Relaxed structures: NbW3S7Se

A uniaxial stress strained NbW3S7Se along [100]. Positive strain is tensile. Indices refer to the conventional cell of the ordered crystal (Pm). The atoms and the rest of the lattice relaxed, so that the only stress is the imposed one.

NbW3S7Se (Pm), -2% uniaxial strain along [100], relaxed in PBE+D3(BJ) (GPAW):
{"group": "Pm", "cell": {"a": 5.445, "b": 3.222, "c": 12.081, "beta": 90.05}, "sites": [["Nb", "1a", 0.6704, 0, 0.7514], ["S", "1a", 0.3266, 0, 0.8806], ["S", "1a", 0.3268, 0, 0.6223], ["S", "1a", 0.6695, 0, 0.3755], ["S", "1a", 0.6697, 0, 0.1163], ["S", "1b", 0.1687, 0.5, 0.1185], ["S", "1b", 0.8337, 0.5, 0.619], ["S", "1b", 0.8348, 0.5, 0.8835], ["Se", "1b", 0.1695, 0.5, 0.3894], ["W", "1a", 0.3366, 0, 0.246], ["W", "1b", 0.1617, 0.5, 0.7513], ["W", "1b", 0.8321, 0.5, 0.2462]]}

NbW3S7Se (Pm), -1% uniaxial strain along [100], relaxed in PBE+D3(BJ) (GPAW):
{"group": "Pm", "cell": {"a": 5.5, "b": 3.215, "c": 12.067, "beta": 90.05}, "sites": [["Nb", "1a", 0.6708, 0, 0.7514], ["S", "1a", 0.3278, 0, 0.8804], ["S", "1a", 0.328, 0, 0.6225], ["S", "1a", 0.6681, 0, 0.3753], ["S", "1a", 0.6683, 0, 0.1165], ["S", "1b", 0.1672, 0.5, 0.1188], ["S", "1b", 0.8353, 0.5, 0.6192], ["S", "1b", 0.8364, 0.5, 0.8832], ["Se", "1b", 0.1681, 0.5, 0.3891], ["W", "1a", 0.3363, 0, 0.2461], ["W", "1b", 0.1623, 0.5, 0.7513], ["W", "1b", 0.8313, 0.5, 0.2462]]}

NbW3S7Se (Pm), +1% uniaxial strain along [100], relaxed in PBE+D3(BJ) (GPAW):
{"group": "Pm", "cell": {"a": 5.612, "b": 3.201, "c": 12.04, "beta": 90.04}, "sites": [["Nb", "1a", 0.6713, 0, 0.7514], ["S", "1a", 0.3296, 0, 0.8798], ["S", "1a", 0.3298, 0, 0.623], ["S", "1a", 0.6659, 0, 0.375], ["S", "1a", 0.6661, 0, 0.1169], ["S", "1b", 0.1649, 0.5, 0.1194], ["S", "1b", 0.838, 0.5, 0.6198], ["S", "1b", 0.839, 0.5, 0.8826], ["Se", "1b", 0.1659, 0.5, 0.3885], ["W", "1a", 0.3361, 0, 0.2461], ["W", "1b", 0.1631, 0.5, 0.7513], ["W", "1b", 0.8303, 0.5, 0.2462]]}

NbW3S7Se (Pm), +2% uniaxial strain along [100], relaxed in PBE+D3(BJ) (GPAW):
{"group": "Pm", "cell": {"a": 5.667, "b": 3.195, "c": 12.027, "beta": 90.05}, "sites": [["Nb", "1a", 0.6717, 0, 0.7513], ["S", "1a", 0.3306, 0, 0.8795], ["S", "1a", 0.3308, 0, 0.6232], ["S", "1a", 0.6647, 0, 0.3748], ["S", "1a", 0.6649, 0, 0.1171], ["S", "1b", 0.1637, 0.5, 0.1197], ["S", "1b", 0.8394, 0.5, 0.62], ["S", "1b", 0.8404, 0.5, 0.8823], ["Se", "1b", 0.1647, 0.5, 0.3882], ["W", "1a", 0.3358, 0, 0.2461], ["W", "1b", 0.1636, 0.5, 0.7513], ["W", "1b", 0.8296, 0.5, 0.2462]]}

NbW3S7Se (Pm), +2% uniaxial strain along [100], other dimensions held, relaxed in PBE+D3(BJ) (GPAW):
{"group": "Pm", "cell": {"a": 5.667, "b": 3.208, "c": 12.053, "beta": 90.05}, "sites": [["Nb", "1a", 0.6716, 0, 0.7513], ["S", "1a", 0.3302, 0, 0.8791], ["S", "1a", 0.3303, 0, 0.6236], ["S", "1a", 0.6651, 0, 0.3744], ["S", "1a", 0.6653, 0, 0.1175], ["S", "1b", 0.1641, 0.5, 0.1202], ["S", "1b", 0.8391, 0.5, 0.6205], ["S", "1b", 0.8401, 0.5, 0.8819], ["Se", "1b", 0.165, 0.5, 0.3878], ["W", "1a", 0.3359, 0, 0.2461], ["W", "1b", 0.1635, 0.5, 0.7513], ["W", "1b", 0.8296, 0.5, 0.2463]]}
